Relaxed structures: AgInClBr

A uniaxial stress strained AgInClBr along [100]. Positive strain is tensile. Indices refer to the conventional cell of the ordered crystal (Amm2). The atoms and the rest of the lattice relaxed, so that the only stress is the imposed one.

AgInClBr (Amm2), -0.5% uniaxial strain along [100], relaxed in rev-vdW-DF2 (VASP):
{"group": "Amm2", "cell": {"a": 3.926, "b": 4.093, "c": 13.835}, "sites": [["Ag", "2a", 0, 0, 0.3589], ["Br", "2b", 0.5, 0, 0.8833], ["Cl", "2a", 0, 0, 0.1699], ["In", "2b", 0.5, 0, 0.5879]]}

AgInClBr (Amm2), -1% uniaxial strain along [100], relaxed in rev-vdW-DF2 (VASP):
{"group": "Amm2", "cell": {"a": 3.906, "b": 4.099, "c": 13.882}, "sites": [["Ag", "2a", 0, 0, 0.3584], ["Br", "2b", 0.5, 0, 0.8839], ["Cl", "2a", 0, 0, 0.1701], ["In", "2b", 0.5, 0, 0.5875]]}

AgInClBr (Amm2), -1.5% uniaxial strain along [100], relaxed in rev-vdW-DF2 (VASP):
{"group": "Amm2", "cell": {"a": 3.886, "b": 4.104, "c": 13.928}, "sites": [["Ag", "2a", 0, 0, 0.358], ["Br", "2b", 0.5, 0, 0.8845], ["Cl", "2a", 0, 0, 0.1704], ["In", "2b", 0.5, 0, 0.5872]]}

AgInClBr (Amm2), -1.5% uniaxial strain along [100], other dimensions held, relaxed in rev-vdW-DF2 (VASP):
{"group": "Amm2", "cell": {"a": 3.886, "b": 4.083, "c": 13.82}, "sites": [["Ag", "2a", 0, 0, 0.3595], ["Br", "2b", 0.5, 0, 0.8833], ["Cl", "2a", 0, 0, 0.1703], ["In", "2b", 0.5, 0, 0.5869]]}
